Computed properties of MgLa2ZrO6 (P21/c)

The starting structure is that of MgLa2TiO6 (P2_1/c), with Ti replaced by Zr.

Method
We optimised the atoms and lattice with plane-wave PBEsol in VASP, keeping the symmetry. For comparison we relaxed it with the machine-learned potential MACE-MPA-0.

Computing times, on virtual CPUs of a shared server
Method | k-points | One run
PBEsol (VASP) | 4×4×3 | 3.6 min on 6 CPUs
MACE-MPA-0 | n/a | under 1 s on 1 CPU
One run is the wall time to compute the 20-atom cell from scratch, at fixed geometry with those k-points, plus any analysis of its bands, orbitals and charges, which differs between methods.

Structure
The crystal is monoclinic (P21/c). Its primitive cell in POSCAR format:
MgLa2ZrO6
1.0
5.6357 0 0
0 -5.7615 0
-5.6804 0 -8.0385
O Mg Zr La
12 2 2 4
Direct
0.8497 0.5336 0.7494
0.1503 0.0336 0.7506
0.1503 0.4664 0.2506
0.8497 0.9664 0.2494
0.3515 0.2943 0.0549
0.6485 0.7943 0.4451
0.6485 0.7057 0.9451
0.3515 0.2057 0.5549
0.7441 0.2029 0.9483
0.2559 0.7029 0.5517
0.2559 0.7971 0.0517
0.7441 0.2971 0.4483
0 0.5 0
0 0 0.5
0.5 0 0
0.5 0.5 0.5
0.2609 0.454 0.7487
0.7391 0.954 0.7513
0.7391 0.546 0.2513
0.2609 0.046 0.2487

La has 8 O at 2.37 to 2.90 Å; Mg has 6 O at 2.09 to 2.10 Å; Zr has 6 O at 2.08 to 2.10 Å.

Stability
At 0 K, MACE-MPA-0 finds no imaginary vibration in a supercell of 80 atoms.

Properties
Band gap (eV): PBEsol gives 4.25
Formation energy (eV/atom): PBEsol gives −3.431, MACE-MPA-0 gives −3.450
Volume per atom (Å³): PBEsol gives 13.05, MACE-MPA-0 gives 13.63
Bulk modulus (GPa): MACE-MPA-0 gives 135

In PBEsol the gap is direct; the valence edge is mainly O p; the conduction edge is mainly Zr d and La d.